Relaxed structures: Si3Ge2Sn

In Si3Ge2Sn, a fraction x of the Ge atoms was replaced by C. Every composition used one cell of 12 atoms with 4 of these sites, and the atoms and the lattice relaxed.

Si3Ge2Sn (Cm), relaxed in r2SCAN (VASP):
{"group": "Cm", "cell": {"a": 17.604, "b": 4.029, "c": 8.066, "beta": 103.48}, "sites": [["Ge", "2a", 0.3341, 0.5, 0.417], ["Ge", "2a", 0.3342, 0.5, 0.9156], ["Ge", "2a", 0.4149, 0, 0.4539], ["Ge", "2a", 0.4899, 0, 0.7469], ["Si", "2a", 0.0783, 0, 0.3026], ["Si", "2a", 0.1711, 0, 0.5695], ["Si", "2a", 0.25, 0.5, 0.6181], ["Si", "2a", 0.2593, 0.5, 0.1317], ["Si", "2a", 0.4164, 0, 0.964], ["Si", "2a", 0.4994, 0, 0.2531], ["Sn", "2a", 0.0819, 0, 0.7773], ["Sn", "2a", 0.1706, 0, 0.1004]]}

Si3Ge2Sn (Cm), relaxed in PBE (VASP):
{"group": "Cm", "cell": {"a": 17.763, "b": 4.066, "c": 8.144, "beta": 103.51}, "sites": [["Ge", "2a", 0.0101, 0.5, 0.2523], ["Ge", "2a", 0.085, 0.5, 0.5463], ["Ge", "2a", 0.1658, 0, 0.0845], ["Ge", "2a", 0.1662, 0, 0.5836], ["Si", "2a", 0.0004, 0.5, 0.7468], ["Si", "2a", 0.0834, 0.5, 0.0349], ["Si", "2a", 0.2409, 0, 0.8686], ["Si", "2a", 0.2504, 0, 0.3826], ["Si", "2a", 0.329, 0.5, 0.4312], ["Si", "2a", 0.4217, 0.5, 0.6973], ["Sn", "2a", 0.3294, 0.5, 0.8992], ["Sn", "2a", 0.4178, 0.5, 0.2227]]}

Si3Ge2Sn (Cm), relaxed in rev-vdW-DF2 (CP2K):
{"group": "Cm", "cell": {"a": 17.793, "b": 4.071, "c": 8.163, "beta": 103.55}, "sites": [["Ge", "2a", 0.0101, 0.5, 0.2522], ["Ge", "2a", 0.085, 0.5, 0.5466], ["Ge", "2a", 0.1657, 0, 0.0842], ["Ge", "2a", 0.1663, 0, 0.5837], ["Si", "2a", 0.0001, 0.5, 0.7466], ["Si", "2a", 0.0831, 0.5, 0.0339], ["Si", "2a", 0.241, 0, 0.8686], ["Si", "2a", 0.2506, 0, 0.383], ["Si", "2a", 0.329, 0.5, 0.4316], ["Si", "2a", 0.4217, 0.5, 0.697], ["Sn", "2a", 0.3296, 0.5, 0.8999], ["Sn", "2a", 0.4177, 0.5, 0.2227]]}

Si6Ge3CSn2 (Cm), relaxed in r2SCAN (VASP):
{"group": "Cm", "cell": {"a": 16.997, "b": 3.897, "c": 7.822, "beta": 103.1}, "sites": [["C", "2a", 0.417, 0, 0.449], ["Ge", "2a", 0.3323, 0.5, 0.9138], ["Ge", "2a", 0.3529, 0.5, 0.4203], ["Ge", "2a", 0.481, 0, 0.7052], ["Si", "2a", 0.0702, 0, 0.3182], ["Si", "2a", 0.178, 0, 0.5655], ["Si", "2a", 0.2587, 0.5, 0.6122], ["Si", "2a", 0.2605, 0.5, 0.1408], ["Si", "2a", 0.4166, 0, 0.9638], ["Si", "2a", 0.4876, 0, 0.2845], ["Sn", "2a", 0.0819, 0, 0.7682], ["Sn", "2a", 0.1635, 0, 0.1083]]}

Si6Ge3CSn2 (Cm), relaxed in PBE (VASP):
{"group": "Cm", "cell": {"a": 17.144, "b": 3.92, "c": 7.889, "beta": 103.12}, "sites": [["C", "2a", 0.4167, 0, 0.448], ["Ge", "2a", 0.332, 0.5, 0.9132], ["Ge", "2a", 0.3538, 0.5, 0.4197], ["Ge", "2a", 0.4801, 0, 0.7036], ["Si", "2a", 0.0696, 0, 0.32], ["Si", "2a", 0.1783, 0, 0.5648], ["Si", "2a", 0.259, 0.5, 0.6107], ["Si", "2a", 0.2604, 0.5, 0.1409], ["Si", "2a", 0.4169, 0, 0.9649], ["Si", "2a", 0.4874, 0, 0.2855], ["Sn", "2a", 0.0828, 0, 0.7685], ["Sn", "2a", 0.163, 0, 0.1102]]}

Si6Ge3CSn2 (Cm), relaxed in rev-vdW-DF2 (CP2K):
{"group": "Cm", "cell": {"a": 17.15, "b": 3.929, "c": 7.927, "beta": 103.21}, "sites": [["C", "2a", 0.0827, 0.5, 0.5531], ["Ge", "2a", 0.0195, 0.5, 0.2951], ["Ge", "2a", 0.1473, 0, 0.5815], ["Ge", "2a", 0.1678, 0, 0.0862], ["Si", "2a", 0.0123, 0.5, 0.7145], ["Si", "2a", 0.0828, 0.5, 0.0334], ["Si", "2a", 0.2401, 0, 0.86], ["Si", "2a", 0.2412, 0, 0.3889], ["Si", "2a", 0.3216, 0.5, 0.4352], ["Si", "2a", 0.4302, 0.5, 0.6797], ["Sn", "2a", 0.3374, 0.5, 0.8908], ["Sn", "2a", 0.4171, 0.5, 0.2314]]}

Si3GeCSn (Cm), relaxed in PBE (VASP):
{"group": "Cm", "cell": {"a": 16.665, "b": 3.749, "c": 7.623, "beta": 103.41}, "sites": [["C", "2a", 0.0839, 0.5, 0.5582], ["C", "2a", 0.1666, 0, 0.0898], ["Ge", "2a", 0.0316, 0.5, 0.2942], ["Ge", "2a", 0.1499, 0, 0.5883], ["Si", "2a", 0.0144, 0.5, 0.728], ["Si", "2a", 0.1061, 0.5, 0.0503], ["Si", "2a", 0.2257, 0, 0.9002], ["Si", "2a", 0.231, 0, 0.3426], ["Si", "2a", 0.3182, 0.5, 0.4108], ["Si", "2a", 0.4235, 0.5, 0.679], ["Sn", "2a", 0.326, 0.5, 0.8884], ["Sn", "2a", 0.4233, 0.5, 0.2202]]}

Si3GeCSn (Cm), relaxed in rev-vdW-DF2 (CP2K):
{"group": "Cm", "cell": {"a": 16.704, "b": 3.766, "c": 7.627, "beta": 103.36}, "sites": [["C", "2a", 0.0834, 0.5, 0.5591], ["C", "2a", 0.1672, 0, 0.0892], ["Ge", "2a", 0.0305, 0.5, 0.2933], ["Ge", "2a", 0.1504, 0, 0.5892], ["Si", "2a", 0.0135, 0.5, 0.7275], ["Si", "2a", 0.1051, 0.5, 0.0492], ["Si", "2a", 0.2267, 0, 0.9003], ["Si", "2a", 0.2316, 0, 0.3425], ["Si", "2a", 0.3181, 0.5, 0.4105], ["Si", "2a", 0.4233, 0.5, 0.6784], ["Sn", "2a", 0.3266, 0.5, 0.8904], ["Sn", "2a", 0.4236, 0.5, 0.2205]]}

Si6GeC3Sn2 (Cm), relaxed in PBE (VASP):
{"group": "Cm", "cell": {"a": 18.46, "b": 3.628, "c": 6.632, "beta": 106.94}, "sites": [["C", "2a", 0.0391, 0.5, 0.2421], ["C", "2a", 0.1527, 0, 0.0893], ["C", "2a", 0.1616, 0, 0.59], ["Ge", "2a", 0.0998, 0.5, 0.5402], ["Si", "2a", 0.0066, 0.5, 0.7279], ["Si", "2a", 0.0961, 0.5, 0.0567], ["Si", "2a", 0.2101, 0, 0.8851], ["Si", "2a", 0.2192, 0, 0.3875], ["Si", "2a", 0.3001, 0.5, 0.4093], ["Si", "2a", 0.4341, 0.5, 0.5796], ["Sn", "2a", 0.3109, 0.5, 0.0207], ["Sn", "2a", 0.4697, 0.5, 0.2216]]}

Si6GeC3Sn2 (Cm), relaxed in rev-vdW-DF2 (CP2K):
{"group": "Cm", "cell": {"a": 18.526, "b": 3.636, "c": 6.62, "beta": 106.68}, "sites": [["C", "2a", 0.3379, 0.5, 0.409], ["C", "2a", 0.3469, 0.5, 0.9106], ["C", "2a", 0.4603, 0, 0.7572], ["Ge", "2a", 0.4007, 0, 0.4583], ["Si", "2a", 0.0662, 0, 0.4186], ["Si", "2a", 0.2001, 0, 0.591], ["Si", "2a", 0.2803, 0.5, 0.6115], ["Si", "2a", 0.2894, 0.5, 0.1151], ["Si", "2a", 0.4044, 0, 0.9439], ["Si", "2a", 0.494, 0, 0.2705], ["Sn", "2a", 0.0308, 0, 0.7796], ["Sn", "2a", 0.1891, 0, 0.9846]]}

Si3C2Sn (Cm), unstable to distortion according to a learned potential, relaxed in PBE (VASP):
{"group": "Cm", "cell": {"a": 18.06, "b": 3.554, "c": 6.336, "beta": 106.46}, "sites": [["C", "2a", 0.0482, 0.5, 0.2736], ["C", "2a", 0.0897, 0.5, 0.5112], ["C", "2a", 0.1467, 0, 0.5757], ["C", "2a", 0.1543, 0, 0.0958], ["Si", "2a", 0.0206, 0.5, 0.6989], ["Si", "2a", 0.0996, 0.5, 0.0597], ["Si", "2a", 0.2043, 0, 0.8711], ["Si", "2a", 0.2169, 0, 0.3977], ["Si", "2a", 0.3015, 0.5, 0.4212], ["Si", "2a", 0.4367, 0.5, 0.6081], ["Sn", "2a", 0.3101, 0.5, 0.0076], ["Sn", "2a", 0.4714, 0.5, 0.2294]]}

Si3C2Sn (Cm), unstable to distortion according to a learned potential, relaxed in rev-vdW-DF2 (CP2K):
{"group": "Cm", "cell": {"a": 18.13, "b": 3.566, "c": 6.323, "beta": 106.37}, "sites": [["C", "2a", 0.0487, 0.5, 0.2741], ["C", "2a", 0.0891, 0.5, 0.5127], ["C", "2a", 0.1475, 0, 0.5774], ["C", "2a", 0.1546, 0, 0.0967], ["Si", "2a", 0.0201, 0.5, 0.701], ["Si", "2a", 0.0996, 0.5, 0.0603], ["Si", "2a", 0.2043, 0, 0.8721], ["Si", "2a", 0.2173, 0, 0.3986], ["Si", "2a", 0.3013, 0.5, 0.4223], ["Si", "2a", 0.4371, 0.5, 0.6061], ["Sn", "2a", 0.3095, 0.5, 0.0038], ["Sn", "2a", 0.4709, 0.5, 0.2247]]}
